Zn6CN2Te (Pmn21)

The starting structure is that of Ca3NAs (Pnma), with As replaced by equal parts of C and Te and Ca replaced by Zn in one ordered arrangement.

Structure relaxed by PBE in the program VASP. Relaxed separately: the machine-learned potential PET-MAD-S 1.6.

Computing times, on virtual CPUs of a shared server
Method | k-points | One run
PBE (VASP) | 2×4×4 | 2.5 min on 6 CPUs
PET-MAD-S 1.6 | n/a | under 1 s on 1 CPU
One run is the wall time to compute the 20-atom cell from scratch, at fixed geometry with those k-points, plus any analysis of its bands, orbitals and charges, which differs between methods.

Spin-orbit coupling is left out of the properties listed below, though the crystal holds Te. The formation energy's elemental references include diamond-cubic C.

The crystal is orthorhombic (Pmn21). Its primitive cell in POSCAR format:
Zn6CN2Te
1.0
0 0 9.9729
-6.1113 0 0
0 -6.4707 0
C N Zn Te
2 4 12 2
Direct
0 0.8651 0.0266
0.5 0.1349 0.5266
0.3166 0.6069 0.526
0.8166 0.3931 0.026
0.1834 0.3931 0.026
0.6834 0.6069 0.526
0.5 0.0681 0.2329
0.5 0.4549 0.5508
0 0.9319 0.7329
0 0.5451 0.0508
0.6339 0.9035 0.5749
0.2232 0.4643 0.7448
0.8661 0.0965 0.0749
0.2768 0.5357 0.2448
0.7232 0.5357 0.2448
0.1339 0.0965 0.0749
0.7768 0.4643 0.7448
0.3661 0.9035 0.5749
0 0.2584 0.4983
0.5 0.7416 0.9983

At 0 K, PET-MAD-S 1.6 finds no imaginary vibration in a supercell of 80 atoms. In PBE it is unstable against its elements.

Property | PBE | PET-MAD-S 1.6
Band gap (eV) | 0.63 | n/a
Formation energy (eV/atom) | 0.265 | 0.171
Volume per atom (Å³) | 19.72 | 18.33
Bulk modulus (GPa) | n/a | 23
Harmonic-mean electron mass (m_e) | 0.129 | n/a
Harmonic-mean hole mass (m_e) | 0.35 | n/a

In PBE the gap is direct.